Sn5Ge6Si5 (P3m1)

The starting structure is that of Ge (P6_3/mmc), with 5/16 of the Ge replaced by Si and 5/16 of the Ge replaced by Sn in one ordered arrangement.

How was it computed?
We optimised the atoms and lattice with plane-wave r2SCAN in our DFT code, keeping the symmetry. For comparison we relaxed it with PBEsol (our DFT code).

Computing times, on virtual CPUs of a shared AMD EPYC server
Method | k-points | One run
r2SCAN (our DFT code) | 9×9×1 | 1.8 min on 1 CPU
r2SCAN (VASP) | 9×9×1 | not given
PBEsol (our DFT code) | 9×9×1 | 68 s on 1 CPU
r2SCAN+rVV10 (our DFT code) | 9×9×1 | 41 s on 2 CPUs
HISS+SOC (our DFT code) | 9×9×1 | 8.6 min on 16 CPUs
HSE06 (our DFT code) | 9×9×1 | 91 s on 8 CPUs
One run is the wall time to compute the 16-atom cell from scratch, at fixed geometry with those k-points, plus any analysis of its bands, orbitals and charges, which differs between methods.

The hardness isn't simulated, but is estimated as 0.151 times the shear modulus, by Teter's empirical rule. In tests on known covalent crystals, that was typically within 20% of the measured hardness, and at times 50% off. It leaves out the hardening of real samples by alloying, dopants and other defects. The density of states is a broadened average over interpolated bands, and can be 20% or more from the value at the Fermi level itself.

Where are the atoms?
The crystal is trigonal (P3m1). Its primitive cell in POSCAR format:
Sn5Ge6Si5
1.0
2.0688 -3.5832 0
-4.1375 0 0
0 0 -27.4708
Si Ge Sn
5 6 5
Direct
0 0 0.6855
0 0 0.5456
0.3333 0.6667 0.8143
0.6667 0.3333 0.661
0 0 0.21
0.6667 0.3333 0.5722
0 0 0.4583
0.3333 0.6667 0.3401
0.6667 0.3333 0.1836
0.6667 0.3333 0.0932
0.3333 0.6667 0.43
0 0 0.7804
0 0 0.9556
0.3333 0.6667 0.9082
0 0 0.3046
0 0 0.0575

What does the calculation predict?
Property | r2SCAN | PBEsol
Formation energy (eV/atom) | 0.136 | 0.121
Bulk modulus (GPa) | n/a | 61
Vickers hardness estimate (GPa) | n/a | 4.7
Density of states within 0.4 eV of E_F (states/eV per atom) | 0.12 | 0.15

The tight-binding model GFN1-xTB disagrees on the Vickers hardness estimate, giving 2.7 GPa. The hybrid HSE06 in our DFT code disagrees on the Vickers hardness estimate, giving 6.3 GPa.

What is known of its stability?
At 0 K, PBEsol finds no imaginary vibration at the zone centre, though the machine-learned potential PET-OMat-S finds a vibration that is very soft or unstable. In r2SCAN it is unstable against its elements.